Computed properties of IrInO4 (P2/c)

The starting structure is a calculated one from the Open Quantum Materials Database.

How was it computed?
We optimised the atoms and lattice with plane-wave r2SCAN in our DFT code, keeping the symmetry. For comparison we relaxed it with PBEsol (our DFT code) and the machine-learned potential SevenNet-l3i5.

Computing times, on virtual CPUs of a shared AMD EPYC server
Method | k-points | One run
r2SCAN (our DFT code) | 7×6×7 | 92 s on 1 CPU
r2SCAN (VASP) | 7×6×7 | not given
PBEsol (our DFT code) | 7×6×7 | 52 s on 1 CPU
SCAN+rVV10 (VASP) | 7×6×7 | not given
r2SCAN (our DFT code, second run) | 7×6×7 | 92 s on 2 CPUs
HSE06 (our DFT code) | 7×6×7 | 82 s on 6 CPUs
HISS+SOC (our DFT code) | 7×6×7 | 4 min on 16 CPUs
SevenNet-l3i5 | n/a | under 1 s on 1 CPU
One run is the wall time to compute the 12-atom cell from scratch, at fixed geometry with those k-points, plus any analysis of its bands, orbitals and charges, which differs between methods.

The density of states is a broadened average over interpolated bands, and can be 20% or more from the value at the Fermi level itself.

Where are the atoms?
The crystal is monoclinic (P2/c). Its primitive cell in extended XYZ format, in Å:
12
Lattice="4.6072 0 -0.0172 0 5.7522 0 -0.2524 0 5.3157" pbc="T T T"
O 1.107 0.735 0.515
O 3.247 5.017 4.784
O 3.374 0.735 2.126
O 0.981 5.017 3.173
O 1.168 2.279 2.987
O 3.187 3.473 2.311
O 3.061 2.279 4.969
O 1.294 3.473 0.329
In -0.189 0.932 3.987
In -0.063 4.82 1.329
Ir 2.114 3.707 3.978
Ir 2.24 2.045 1.32

What does the calculation predict?
Property | r2SCAN | PBEsol | SevenNet-l3i5
Formation energy (eV/atom) | −1.143 | −1.048 | −0.992
Volume per atom (Å³) | 11.74 | 11.71 | 12.19
Bulk modulus (GPa) | n/a | 175 | 157
Density of states within 0.4 eV of E_F (states/eV per atom) | 0.69 | 0.71 | n/a
Shear modulus (GPa) | n/a | 67 | 53
Debye temperature from elasticity (K) | n/a | 405 | 365
Highest phonon at Γ (cm⁻¹) | n/a | 735 | 687

It has no band gap in r2SCAN, and the states at the Fermi level are mainly Ir d and O p.

What is known of its stability?
At 0 K, PBEsol finds no imaginary vibration at the zone centre.